Relaxed structures: Sc4Pd2NiZn

Films of Sc4Pd2NiZn with (11-20) faces were cut to different thicknesses. Each has the bulk's composition, and bare surfaces. Indices refer to the conventional cell of the ordered crystal (R-3m). On the cubic axes of the simpler crystal in which Ni and Zn aren't told apart, (11-20) is of the type {110}. The in-plane lattice was held at the bulk's, and all atoms relaxed.

The (11-20) surface of Sc4Pd2NiZn (R-3m), 4.6 Å film, relaxed in r2SCAN:
16
Lattice="8.0013 0.0015 0 -2.6796 7.557 0 0 0 15.2958" pbc="T T F"
Sc 4.113 3.005 6.41
Sc 1.209 4.553 6.41
Sc 6.768 1.077 6.45
Sc -1.447 6.482 6.45
Zn 4.001 0.001 6.617
Pd 1.489 1.832 6.807
Pd 3.832 5.727 6.807
Ni -1.34 3.778 6.919
Ni 0 0 8.377
Pd 5.172 1.948 8.488
Pd 0.15 5.61 8.488
Zn 2.661 3.779 8.678
Sc -0.107 2.703 8.846
Sc 5.429 4.855 8.846
Sc 2.549 0.775 8.885
Sc 2.773 6.784 8.885

The (11-20) surface of Sc4Pd2NiZn (R-3m), 4.6 Å film, relaxed in PBEsol:
16
Lattice="7.9322 0 0 -2.6578 7.4955 0 0 0 15.2958" pbc="T T F"
Sc 4.073 2.983 6.4
Sc 1.201 4.513 6.4
Sc 6.709 1.064 6.454
Sc -1.435 6.432 6.454
Zn 3.966 0 6.648
Pd 1.477 1.816 6.822
Pd 3.798 5.68 6.822
Ni -1.329 3.748 6.928
Ni 0 0 8.368
Pd 5.127 1.932 8.474
Pd 0.148 5.564 8.474
Zn 2.637 3.748 8.648
Sc -0.106 2.684 8.842
Sc 5.381 4.811 8.842
Sc 2.53 0.765 8.896
Sc 2.745 6.731 8.896

The (11-20) surface of Sc4Pd2NiZn (R-3m), 6.9 Å film, relaxed in r2SCAN:
24
Lattice="8.0013 0.0015 0 -2.6796 7.557 0 0 0 17.5915" pbc="T T F"
Sc 4.116 2.961 6.433
Sc 1.205 4.597 6.433
Zn 4.001 0.001 6.452
Sc 6.771 1.072 6.499
Sc -1.449 6.487 6.499
Pd 1.463 1.817 6.712
Pd 3.858 5.742 6.712
Ni -1.34 3.778 6.824
Ni 0 0 8.796
Sc 2.627 0.869 8.796
Pd 5.259 1.908 8.796
Sc -0.029 2.794 8.796
Zn 2.661 3.779 8.796
Sc 5.35 4.764 8.796
Pd 0.063 5.65 8.796
Sc 2.695 6.69 8.796
Ni -1.34 3.778 10.767
Pd 1.463 1.817 10.88
Pd 3.858 5.742 10.88
Zn 4.001 0.001 11.14
Sc 6.771 1.072 11.092
Sc -1.449 6.487 11.092
Sc 4.116 2.961 11.159
Sc 1.205 4.597 11.159

The (11-20) surface of Sc4Pd2NiZn (R-3m), 6.9 Å film, relaxed in PBEsol:
24
Lattice="7.9322 0 0 -2.6578 7.4955 0 0 0 17.5915" pbc="T T F"
Zn 3.966 0 6.476
Sc 6.715 1.058 6.52
Sc 4.08 2.936 6.45
Sc 1.194 4.56 6.45
Sc -1.441 6.437 6.52
Pd 1.454 1.803 6.724
Pd 3.82 5.692 6.724
Ni -1.329 3.748 6.844
Ni 0 0 8.796
Sc 2.61 0.86 8.796
Pd 5.208 1.901 8.796
Sc -0.027 2.771 8.796
Zn 2.637 3.748 8.796
Sc 5.301 4.725 8.796
Pd 0.067 5.594 8.796
Sc 2.665 6.636 8.796
Ni -1.329 3.748 10.748
Pd 1.454 1.803 10.867
Pd 3.82 5.692 10.867
Zn 3.966 0 11.115
Sc 6.715 1.058 11.072
Sc 4.08 2.936 11.141
Sc 1.194 4.56 11.141
Sc -1.441 6.437 11.072

The (11-20) surface of Sc4Pd2NiZn (R-3m), 9.2 Å film, relaxed in r2SCAN:
32
Lattice="8.0013 0.0015 0 -2.6796 7.557 0 0 0 19.8873" pbc="T T F"
Sc 4.136 2.962 6.369
Sc 1.185 4.596 6.369
Zn 4.001 0.001 6.492
Sc 6.786 1.068 6.458
Sc -1.464 6.491 6.458
Pd 1.462 1.851 6.725
Pd 3.86 5.707 6.725
Ni -1.34 3.778 6.834
Ni 0 0 8.593
Pd 5.262 1.902 8.627
Zn 2.661 3.779 8.613
Pd 0.06 5.657 8.627
Sc 2.604 0.895 8.833
Sc -0.058 2.8 8.832
Sc 5.38 4.758 8.832
Sc 2.718 6.663 8.833
Sc 6.72 0.98 11.055
Sc 4.058 2.885 11.054
Sc 1.264 4.674 11.054
Sc -1.398 6.579 11.055
Zn 4.001 0.001 11.275
Pd 1.4 1.878 11.26
Ni -1.34 3.778 11.294
Pd 3.922 5.68 11.26
Ni 0 0 13.054
Pd 5.2 1.929 13.163
Pd 0.122 5.629 13.163
Sc -0.125 2.712 13.429
Zn 2.661 3.779 13.395
Sc 5.446 4.846 13.429
Sc 2.525 0.818 13.518
Sc 2.796 6.741 13.518

The (11-20) surface of Sc4Pd2NiZn (R-3m), 9.2 Å film, relaxed in PBEsol:
32
Lattice="7.9322 0 0 -2.6578 7.4955 0 0 0 19.8873" pbc="T T F"
Sc 4.095 2.94 6.377
Sc 1.179 4.556 6.377
Sc 6.731 1.053 6.477
Sc -1.456 6.442 6.477
Zn 3.966 0 6.555
Pd 1.45 1.839 6.752
Pd 3.824 5.657 6.752
Ni -1.329 3.748 6.862
Ni 0 0 8.581
Pd 5.206 1.889 8.609
Zn 2.637 3.748 8.602
Pd 0.068 5.607 8.609
Sc -0.061 2.774 8.844
Sc 5.335 4.722 8.844
Sc 2.576 0.884 8.858
Sc 2.698 6.611 8.858
Sc 6.664 0.974 11.044
Sc 4.027 2.863 11.03
Sc 1.248 4.632 11.03
Sc -1.39 6.522 11.044
Zn 3.966 0 11.286
Pd 1.397 1.859 11.279
Ni -1.329 3.748 11.306
Pd 3.877 5.636 11.279
Ni 0 0 13.026
Pd 5.153 1.909 13.136
Pd 0.121 5.587 13.136
Zn 2.637 3.748 13.333
Sc -0.127 2.694 13.411
Sc 5.402 4.801 13.411
Sc 2.508 0.808 13.511
Sc 2.766 6.688 13.511

The (11-20) surface of Sc4Pd2NiZn (R-3m), 11.5 Å film, relaxed in r2SCAN:
40
Lattice="8.0013 0.0015 0 -2.6796 7.557 0 0 0 22.1831" pbc="T T F"
Sc 4.133 2.964 6.378
Sc 1.189 4.594 6.378
Zn 4.001 0.001 6.468
Sc 6.786 1.075 6.468
Sc -1.464 6.484 6.468
Pd 1.45 1.848 6.711
Pd 3.872 5.71 6.711
Ni -1.34 3.778 6.828
Ni 0 0 8.685
Pd 5.249 1.884 8.678
Zn 2.661 3.779 8.652
Pd 0.072 5.674 8.678
Sc 2.602 0.891 8.792
Sc -0.062 2.809 8.826
Sc 5.383 4.749 8.826
Sc 2.72 6.667 8.792
Zn 4.001 0.001 11.092
Sc 6.72 0.989 11.092
Pd 1.365 1.852 11.092
Sc 4.072 2.867 11.092
Ni -1.34 3.778 11.092
Sc 1.25 4.691 11.092
Pd 3.957 5.707 11.092
Sc -1.398 6.57 11.092
Sc 2.602 0.891 13.391
Sc -0.062 2.809 13.357
Sc 5.383 4.749 13.357
Sc 2.72 6.667 13.391
Ni 0 0 13.498
Pd 5.249 1.884 13.506
Zn 2.661 3.779 13.531
Pd 0.072 5.674 13.506
Ni -1.34 3.778 15.355
Pd 1.45 1.848 15.472
Pd 3.872 5.71 15.472
Zn 4.001 0.001 15.715
Sc 6.786 1.075 15.715
Sc -1.464 6.484 15.715
Sc 4.133 2.964 15.805
Sc 1.189 4.594 15.805

The (11-20) surface of Sc4Pd2NiZn (R-3m), 11.5 Å film, relaxed in PBEsol:
40
Lattice="7.9322 0 0 -2.6578 7.4955 0 0 0 22.1831" pbc="T T F"
Sc 4.091 2.937 6.408
Sc 1.184 4.559 6.408
Zn 3.966 0 6.522
Sc 6.728 1.058 6.505
Sc -1.454 6.437 6.505
Pd 1.435 1.837 6.745
Pd 3.839 5.658 6.745
Ni -1.329 3.748 6.867
Ni 0 0 8.704
Pd 5.197 1.874 8.687
Zn 2.637 3.748 8.67
Pd 0.077 5.621 8.687
Sc 2.58 0.881 8.815
Sc -0.062 2.785 8.848
Sc 5.336 4.71 8.848
Sc 2.694 6.614 8.815
Zn 3.966 0 11.092
Sc 6.665 0.981 11.092
Pd 1.362 1.838 11.092
Sc 4.04 2.844 11.092
Ni -1.329 3.748 11.092
Sc 1.235 4.652 11.092
Pd 3.912 5.658 11.092
Sc -1.39 6.514 11.092
Sc -0.062 2.785 13.335
Sc 5.336 4.71 13.335
Sc 2.58 0.881 13.368
Sc 2.694 6.614 13.368
Ni 0 0 13.479
Pd 5.197 1.874 13.496
Zn 2.637 3.748 13.513
Pd 0.077 5.621 13.496
Ni -1.329 3.748 15.316
Pd 1.435 1.837 15.438
Pd 3.839 5.658 15.438
Zn 3.966 0 15.661
Sc 6.728 1.058 15.678
Sc -1.454 6.437 15.678
Sc 4.091 2.937 15.775
Sc 1.184 4.559 15.775
